Tetragonal ZnGe2Sn3O6 from first principles

This crystal was built from MgCd2Sn3O6 (P4mm; itself made from SnO by substitution) by replacing Cd by Ge, then replacing Mg by Zn.

rev-vdW-DF2: plane-wave DFT (VASP), gave the structure
HSE06@PBE: hybrid DFT (GPAW), at the rev-vdW-DF2 geometry
r2SCAN: meta-GGA DFT (VASP), at the rev-vdW-DF2 geometry

Computing times, on virtual CPUs of a shared server
Method | k-points | One run
rev-vdW-DF2 (VASP) | 8×8×2 | not given
r2SCAN (VASP) | 8×8×2 | not given
HSE06@PBE (GPAW) | 5×5×1 | 3.9 min on 4 CPUs
One run is the wall time to compute the 12-atom cell from scratch, at fixed geometry with those k-points, plus any analysis of its bands, orbitals and charges, which differs between methods.

A machine-learned potential finds that this structure, once disturbed, distorts and gains at least 60 meV per atom. The HSE06@PBE k-mesh misses a band edge, which was reached by a step of 0.32 eV along the rev-vdW-DF2 bands.

Property | Method and value
Band gap (eV) | rev-vdW-DF2 gives 1.29, HSE06@PBE gives 2.15, r2SCAN gives 1.52
Formation energy (eV/atom) | rev-vdW-DF2 gives −1.301
Volume per atom (Å³) | rev-vdW-DF2 gives 16.53

In rev-vdW-DF2 the gap is direct; the valence edge is mainly O p; the conduction edge is mainly Sn p and Ge p. Local-orbital LDA in the program SIESTA disagrees on the volume per atom, giving 15.27 Å³.

The crystal is tetragonal (P4mm). Its primitive cell in POSCAR format:
ZnGe2Sn3O6
1.0
3.7886 0 0
0 3.7886 0
0 0 13.8231
O Zn Ge Sn
6 1 2 3
Direct
0.5 0 0.0003
0 0.5 0.0003
0.5 0 0.3308
0 0.5 0.3308
0.5 0 0.6604
0 0.5 0.6604
0.5 0.5 0.9575
0.5 0.5 0.259
0 0 0.3992
0 0 0.0834
0.5 0.5 0.5729
0 0 0.7449

Zn has 4 O at 1.98 Å; Sn has 4 O at 2.21 to 2.25 Å; Ge has 4 O at 2.12 to 2.14 Å.